Relaxed structures: WMoN2

The amount of S in strained WMoN2 was varied, by putting it in place of one N atom (site 3 of 4) in cells of 32 and 8 atoms. In each cell the atoms and the lattice normal to the strained plane relaxed.

WMoN2 (P3m1), under -1.6% of biaxial strain in the (0001) plane, relaxed in PBE (VASP):
{"group": "P3m1", "cell": {"a": 2.812, "c": 11.632}, "sites": [["Mo", "1a", 0, 0, 0.7515], ["Mo", "1a", 0, 0, 0.9978], ["N", "1b", "1/3", "2/3", 0.629], ["N", "1b", "1/3", "2/3", 0.8719], ["N", "1c", "2/3", "1/3", 0.1306], ["N", "1c", "2/3", "1/3", 0.3687], ["W", "1a", 0, 0, 0.2487], ["W", "1a", 0, 0, 0.5019]]}

WMoN2 (P3m1), under -1.6% of biaxial strain in the (0001) plane, relaxed in r2SCAN+rVV10 (VASP):
{"group": "P3m1", "cell": {"a": 2.812, "c": 11.549}, "sites": [["Mo", "1a", 0, 0, 0.7511], ["Mo", "1a", 0, 0, 0.9981], ["N", "1b", "1/3", "2/3", 0.6292], ["N", "1b", "1/3", "2/3", 0.871], ["N", "1c", "2/3", "1/3", 0.1315], ["N", "1c", "2/3", "1/3", 0.3684], ["W", "1a", 0, 0, 0.2491], ["W", "1a", 0, 0, 0.5016]]}

S substituting for N (site 3 of 4) in WMoN2 (P3m1), under -1.6% of biaxial strain in the (0001) plane, 6.25% S, relaxed in PBE (VASP):
{"group": "P3m1", "cell": {"a": 5.625, "c": 11.837}, "sites": [["Mo", "1c", "2/3", "1/3", 0.0006], ["Mo", "1c", "2/3", "1/3", 0.7515], ["Mo", "3d", 0.1656, 0.3312, 0.7476], ["Mo", "3d", 0.1736, 0.3471, 0.9875], ["N", "1a", 0, 0, 0.3714], ["N", "1b", "1/3", "2/3", 0.6266], ["N", "1b", "1/3", "2/3", 0.8598], ["N", "3d", 0.0005, 0.5003, 0.1367], ["N", "3d", 0.3333, 0.1666, 0.6297], ["N", "3d", 0.3356, 0.1678, 0.8703], ["N", "3d", 0.5016, 0.0032, 0.3754], ["S", "1a", 0, 0, 0.1184], ["W", "1c", "2/3", "1/3", 0.2527], ["W", "1c", "2/3", "1/3", 0.5047], ["W", "3d", 0.166, 0.3321, 0.5024], ["W", "3d", 0.1703, 0.3405, 0.2553]]}

S substituting for N (site 3 of 4) in WMoN2 (P3m1), under -1.6% of biaxial strain in the (0001) plane, 25% S, relaxed in PBE (VASP):
8
Lattice="-1.4061 2.4355 0 -1.4061 -2.4355 0 0 0 12.5637" pbc="T T T"
S -1.406 0.812 1.595
W 0 0 3.466
N -1.406 0.812 4.924
W 0 0 6.404
N -1.406 -0.812 7.916
Mo 0 0 9.317
N -1.406 -0.812 10.75
Mo 0 0 12.165

S substituting for N (site 3 of 4) in WMoN2 (P3m1), under -1.6% of biaxial strain in the (0001) plane, 25% S, relaxed in r2SCAN+rVV10 (VASP):
8
Lattice="-1.4061 2.4355 0 -1.4061 -2.4355 0 0 0 12.4388" pbc="T T T"
S -1.406 0.812 1.591
W 0 0 3.428
N -1.406 0.812 4.863
W 0 0 6.333
N -1.406 -0.812 7.838
Mo 0 0 9.223
N -1.406 -0.812 10.641
Mo 0 0 12.058
